Relaxed structures: CrPt3

In CrPt3, one Cr atom in 8 was replaced by Ca, Rh or Re. All runs used one cell of 32 atoms, in which the atoms and the lattice relaxed.

Ca substituting for Cr in CrPt3 (Pm-3m), 1 in 8, spin-polarized, relaxed in r2SCAN:
{"group": "Pm-3m", "cell": {"a": 7.835}, "sites": [["Ca", "1a", 0, 0, 0], ["Cr", "1b", 0.5, 0.5, 0.5], ["Cr", "3c", 0, 0.5, 0.5], ["Cr", "3d", 0, 0, 0.5], ["Pt", "12i", 0, 0.2558, 0.2558], ["Pt", "12j", 0.2514, 0.2514, 0.5]]}

Ca substituting for Cr in CrPt3 (Pm-3m), 1 in 8, spin-polarized, relaxed in PBEsol:
{"group": "Pm-3m", "cell": {"a": 7.763}, "sites": [["Ca", "1a", 0, 0, 0], ["Cr", "1b", 0.5, 0.5, 0.5], ["Cr", "3c", 0, 0.5, 0.5], ["Cr", "3d", 0, 0, 0.5], ["Pt", "12i", 0, 0.2561, 0.2561], ["Pt", "12j", 0.2515, 0.2515, 0.5]]}

Ca substituting for Cr in CrPt3 (Pm-3m), 1 in 8, spin-polarized, relaxed in r2SCAN+rVV10:
{"group": "Pm-3m", "cell": {"a": 7.803}, "sites": [["Ca", "1a", 0, 0, 0], ["Cr", "1b", 0.5, 0.5, 0.5], ["Cr", "3c", 0, 0.5, 0.5], ["Cr", "3d", 0, 0, 0.5], ["Pt", "12i", 0, 0.2556, 0.2556], ["Pt", "12j", 0.2514, 0.2514, 0.5]]}

Rh substituting for Cr in CrPt3 (Pm-3m), 1 in 8, spin-polarized, relaxed in r2SCAN (doubtful):
{"group": "Pm-3m", "cell": {"a": 7.798}, "sites": [["Cr", "1b", 0.5, 0.5, 0.5], ["Cr", "3c", 0, 0.5, 0.5], ["Cr", "3d", 0, 0, 0.5], ["Pt", "12i", 0, 0.2508, 0.2508], ["Pt", "12j", 0.2502, 0.2502, 0.5], ["Rh", "1a", 0, 0, 0]]}

Re substituting for Cr in CrPt3 (Pm-3m), 1 in 8, spin-polarized, relaxed in r2SCAN:
{"group": "Pm-3m", "cell": {"a": 7.804}, "sites": [["Cr", "1b", 0.5, 0.5, 0.5], ["Cr", "3c", 0, 0.5, 0.5], ["Cr", "3d", 0, 0, 0.5], ["Pt", "12i", 0, 0.2475, 0.2475], ["Pt", "12j", 0.2495, 0.2495, 0.5], ["Re", "1a", 0, 0, 0]]}

Re substituting for Cr in CrPt3 (Pm-3m), 1 in 8, spin-polarized, relaxed in PBEsol:
{"group": "Pm-3m", "cell": {"a": 7.743}, "sites": [["Cr", "1b", 0.5, 0.5, 0.5], ["Cr", "3c", 0, 0.5, 0.5], ["Cr", "3d", 0, 0, 0.5], ["Pt", "12i", 0, 0.2487, 0.2487], ["Pt", "12j", 0.25, 0.25, 0.5], ["Re", "1a", 0, 0, 0]]}

Re substituting for Cr in CrPt3 (Pm-3m), 1 in 8, spin-polarized, relaxed in r2SCAN+rVV10:
{"group": "Pm-3m", "cell": {"a": 7.775}, "sites": [["Cr", "1b", 0.5, 0.5, 0.5], ["Cr", "3c", 0, 0.5, 0.5], ["Cr", "3d", 0, 0, 0.5], ["Pt", "12i", 0, 0.2477, 0.2477], ["Pt", "12j", 0.2496, 0.2496, 0.5], ["Re", "1a", 0, 0, 0]]}
